Relaxed structures: Zr

One point defect at a time was put into pure Zr: Zr vacancy; Zr interstitial; B interstitial. The perfect cell has 27 atoms. Its lattice was held, and the atoms relaxed.

A neutral Zr vacancy in Zr (Fm-3m), 27-atom cell, relaxed in r2SCAN:
26
Lattice="0 6.8037 6.8037 6.8037 0 6.8037 6.8037 6.8037 0" pbc="T T T"
Zr 8.911 6.801 2.144
Zr 4.469 2.247 2.229
Zr 4.609 6.791 2.322
Zr 11.159 6.806 4.381
Zr 4.569 4.48 4.532
Zr 2.406 6.815 4.514
Zr 6.816 6.764 4.538
Zr 9.049 9.066 4.55
Zr 4.661 2.162 6.797
Zr 9.02 2.336 6.786
Zr 2.425 4.393 6.801
Zr 6.786 4.544 6.751
Zr 11.218 4.531 6.812
Zr 4.543 6.839 6.832
Zr 9.059 6.829 6.846
Zr 6.777 9.065 6.767
Zr 6.792 11.21 9.047
Zr 4.547 4.558 9.06
Zr 9.058 4.57 9.114
Zr 6.826 6.779 9.062
Zr 9.134 9.036 9.053
Zr 6.8 2.455 9.245
Zr 6.81 9.015 11.238
Zr 9.033 11.338 11.286
Zr 11.355 9.123 11.369
Zr 6.802 4.717 11.501

A neutral Zr interstitial in Zr (Fm-3m), 27-atom cell, relaxed in r2SCAN:
{"group": "Fm-3m", "cell": {"a": 13.607}, "sites": [["Zr", "4a", 0, 0, 0], ["Zr", "4b", 0, 0, 0.5], ["Zr", "24e", 0, 0, 0.3084], ["Zr", "32f", 0.1654, 0.1654, 0.3346], ["Zr", "48h", 0, 0.1661, 0.1661]]}

A neutral B interstitial in Zr (Fm-3m), 27-atom cell, relaxed in r2SCAN:
{"group": "Fm-3m", "cell": {"a": 13.607}, "sites": [["B", "4b", 0, 0, 0.5], ["Zr", "4a", 0, 0, 0], ["Zr", "24e", 0, 0, 0.3272], ["Zr", "32f", 0.1687, 0.1687, 0.3313], ["Zr", "48h", 0, 0.1661, 0.1661]]}

A neutral B interstitial in Zr (Fm-3m), 27-atom cell, relaxed in PBEsol:
{"group": "Fm-3m", "cell": {"a": 13.389}, "sites": [["B", "4b", 0, 0, 0.5], ["Zr", "4a", 0, 0, 0], ["Zr", "24e", 0, 0, 0.3266], ["Zr", "32f", 0.1684, 0.1684, 0.3316], ["Zr", "48h", 0, 0.1661, 0.1661]]}
